Relaxed structures: BeZn5O6

The amount of B in BeZn5O6 was varied, by putting it in place of one Zn atom (site 1 of 2) in cells of 36 and 12 atoms. In each cell the atoms and the lattice relaxed.

B substituting for Zn (site 1 of 2) in BeZn5O6 (P31m), 6.67% B, relaxed in PBE (VASP):
36
Lattice="-4.7321 -2.728 5.0855 -4.7321 2.728 -5.0855 0 -5.4651 -5.0904" pbc="T T T"
O -6.118 -3.725 -8.191
O -3.346 -3.725 -8.191
O -4.732 -0.71 -8.19
O -4.732 -4.592 -6.088
O -4.732 0.525 -5.789
O -7.854 -4.548 -5.653
O -1.61 -4.548 -5.653
O -5.974 -1.617 -5.505
O -3.49 -1.617 -5.505
Zn -6.185 -3.651 -5.093
Zn -3.279 -3.651 -5.093
B -4.732 -0.836 -5.089
O -4.732 -0.663 -3.543
O -4.732 -6.142 -3.092
O -6.113 -3.776 -3.088
O -3.351 -3.776 -3.088
O -8.106 -1.065 -3.034
O -1.358 -1.065 -3.034
Zn -6.265 -1.814 -2.633
Zn -3.2 -1.814 -2.633
Be -4.732 0.971 -2.643
Be -4.732 -4.557 -2.526
Zn -7.899 -4.527 -2.51
Zn -1.565 -4.527 -2.51
O -4.732 -4.529 -0.868
O -6.298 -1.828 -0.641
O -3.166 -1.828 -0.641
Zn -4.732 -6.301 0
Zn -6.29 -3.673 0.036
Zn -3.174 -3.673 0.036
Zn -7.957 -0.984 -0.014
Zn -1.507 -0.984 -0.014
Zn -4.732 -0.832 0.017
Zn -6.308 -1.822 2.53
Zn -3.156 -1.822 2.53
Be -4.732 -4.652 2.561

B substituting for Zn (site 1 of 2) in BeZn5O6 (P31m), 20% B, relaxed in PBE (VASP):
12
Lattice="0 0.0152 4.8597 0 5.443 0.0159 -4.658 -2.7215 -0.008" pbc="T T T"
O 0 2.079 1.501
O -3.305 1.666 2.013
O -1.353 4.388 2.021
Zn -3.174 -1.804 2.391
Zn -1.484 0.917 2.399
Be 0 3.535 2.393
O 0 3.244 4.118
O -3.425 -1.569 4.422
O -1.233 1.153 4.43
Zn -3.172 1.823 4.847
B 0 1.921 4.839
Zn -1.486 4.545 4.855
